Ge7C (R3)

Ge7C was modelled from Ge7Si (R3; itself made from Ge by substitution) by replacing Si by C.

Structure relaxed by LDA in the program VASP. Relaxed separately: the machine-learned potential SevenNet-l3i5.

Computing times, on virtual CPUs of a shared server
Method | k-points | One run
LDA (VASP) | 7×7×7 | not given
r2SCAN (GPAW) | 7×7×7 | 2.1 min on 4 CPUs
SevenNet-l3i5 | n/a | under 1 s on 1 CPU
One run is the wall time to compute the 8-atom cell from scratch, at fixed geometry with those k-points, plus any analysis of its bands, orbitals and charges, which differs between methods.

The density of states is a broadened average over interpolated bands, and can be 20% or more from the value at the Fermi level itself. The formation energy's elemental references include diamond-cubic C.

Formation energy (eV/atom): LDA gives 0.355, SevenNet-l3i5 gives 0.327
Volume per atom (Å³): LDA gives 17.78, SevenNet-l3i5 gives 19.42
Bulk modulus (GPa): SevenNet-l3i5 gives 49
Density of states at E_F (states/eV per atom): LDA gives 0.21
Shear modulus (GPa): SevenNet-l3i5 gives 14
Highest phonon at Γ (cm⁻¹): SevenNet-l3i5 gives 540

It has no band gap in LDA, and the states at the Fermi level are mainly Ge p and Ge s. Local-orbital LDA in the program CP2K disagrees on the shear modulus, giving 47 GPa. The tight-binding model GFN1-xTB disagrees on the shear modulus, giving 34 GPa.

At 0 K, local-orbital LDA in the program CP2K finds no imaginary vibration at the zone centre. In LDA it is unstable against its elements.

data_Ge7C
_symmetry_space_group_name_H-M 'R3'
_symmetry_Int_Tables_number 146
_cell_length_a 9.125
_cell_length_b 9.125
_cell_length_c 5.918
_cell_angle_alpha 90
_cell_angle_beta 90
_cell_angle_gamma 120
loop_
_atom_site_label
_atom_site_fract_x
_atom_site_fract_y
_atom_site_fract_z
C1 0 0 0.3199
Ge1 0.2242 0.2183 0.2557
Ge2 0.3921 0.1036 0.0858
Ge3 0 0 0.6555